Relaxed structures: Ti4TaAl5

Films of Ti4TaAl5 with (110) faces were cut to different thicknesses. Each has the bulk's composition, and bare surfaces. The in-plane lattice was held at the bulk's, and all atoms relaxed.

The (110) surface of Ti4TaAl5 (P4/mmm), 4.0 Å film, relaxed in r2SCAN:
20
Lattice="20.3947 0 0 0 3.9796 0 0 0 14.9787" pbc="T T F"
Al 2.017 0 6.499
Al 18.377 0 6.499
Ta 0 1.99 6.543
Ti 3.98 1.99 6.537
Ti 16.414 1.99 6.537
Al 6.055 0 6.598
Al 10.197 0 6.587
Al 14.339 0 6.598
Ti 8.135 1.99 6.568
Ti 12.26 1.99 6.568
Ta 0 0 8.436
Ti 3.98 0 8.442
Ti 8.135 0 8.41
Ti 12.26 0 8.41
Ti 16.414 0 8.442
Al 6.055 1.99 8.38
Al 10.197 1.99 8.392
Al 14.339 1.99 8.38
Al 2.017 1.99 8.479
Al 18.377 1.99 8.479

The (110) surface of Ti4TaAl5 (P4/mmm), 4.0 Å film, relaxed in PBEsol:
20
Lattice="20.2871 0 0 0 3.9572 0 0 0 14.9787" pbc="T T F"
Al 2.013 0 6.488
Al 18.274 0 6.488
Ti 3.969 1.979 6.547
Ti 16.318 1.979 6.547
Al 6.027 0 6.584
Al 10.144 0 6.579
Al 14.26 0 6.584
Ta 0 1.979 6.552
Ti 8.09 1.979 6.576
Ti 12.198 1.979 6.576
Ta 0 0 8.427
Ti 3.969 0 8.432
Ti 8.09 0 8.403
Ti 12.198 0 8.403
Ti 16.318 0 8.432
Al 6.027 1.979 8.395
Al 10.144 1.979 8.4
Al 14.26 1.979 8.395
Al 2.013 1.979 8.49
Al 18.274 1.979 8.49

The (110) surface of Ti4TaAl5 (P4/mmm), 5.9 Å film, relaxed in r2SCAN:
30
Lattice="20.3947 0 0 0 3.9796 0 0 0 16.9574" pbc="T T F"
Al 2.023 0 6.446
Al 18.372 0 6.446
Al 6.1 0 6.534
Al 10.197 0 6.525
Al 14.295 0 6.534
Ta 0 1.99 6.536
Ti 4.046 1.99 6.529
Ti 8.145 1.99 6.547
Ti 12.249 1.99 6.547
Ti 16.348 1.99 6.529
Ta 0 0 8.479
Ti 4.029 0 8.479
Ti 8.157 0 8.479
Ti 12.238 0 8.479
Ti 16.366 0 8.479
Al 2.042 1.99 8.479
Al 6.095 1.99 8.479
Al 10.197 1.99 8.479
Al 14.3 1.99 8.479
Al 18.352 1.99 8.479
Al 6.1 0 10.423
Al 10.197 0 10.433
Al 14.295 0 10.423
Ta 0 1.99 10.421
Ti 4.046 1.99 10.428
Ti 8.145 1.99 10.41
Ti 12.249 1.99 10.41
Ti 16.348 1.99 10.428
Al 2.023 0 10.511
Al 18.372 0 10.511

The (110) surface of Ti4TaAl5 (P4/mmm), 5.9 Å film, relaxed in PBEsol:
30
Lattice="20.2871 0 0 0 3.9572 0 0 0 16.9574" pbc="T T F"
Al 2.03 0 6.466
Al 6.075 0 6.508
Al 14.212 0 6.508
Al 18.257 0 6.466
Ti 4.038 1.979 6.547
Ti 16.25 1.979 6.547
Al 10.144 0 6.556
Ta 0 1.979 6.578
Ti 8.115 1.979 6.575
Ti 12.172 1.979 6.575
Ta 0 0 8.479
Ti 4.08 0 8.479
Ti 8.044 0 8.479
Ti 12.243 0 8.479
Ti 16.207 0 8.479
Al 2.058 1.979 8.479
Al 6.069 1.979 8.479
Al 10.144 1.979 8.479
Al 14.218 1.979 8.479
Al 18.229 1.979 8.479
Al 6.075 0 10.449
Al 10.144 0 10.402
Al 14.212 0 10.449
Ta 0 1.979 10.379
Ti 4.038 1.979 10.41
Ti 8.115 1.979 10.383
Ti 12.172 1.979 10.383
Ti 16.25 1.979 10.41
Al 2.03 0 10.491
Al 18.257 0 10.491
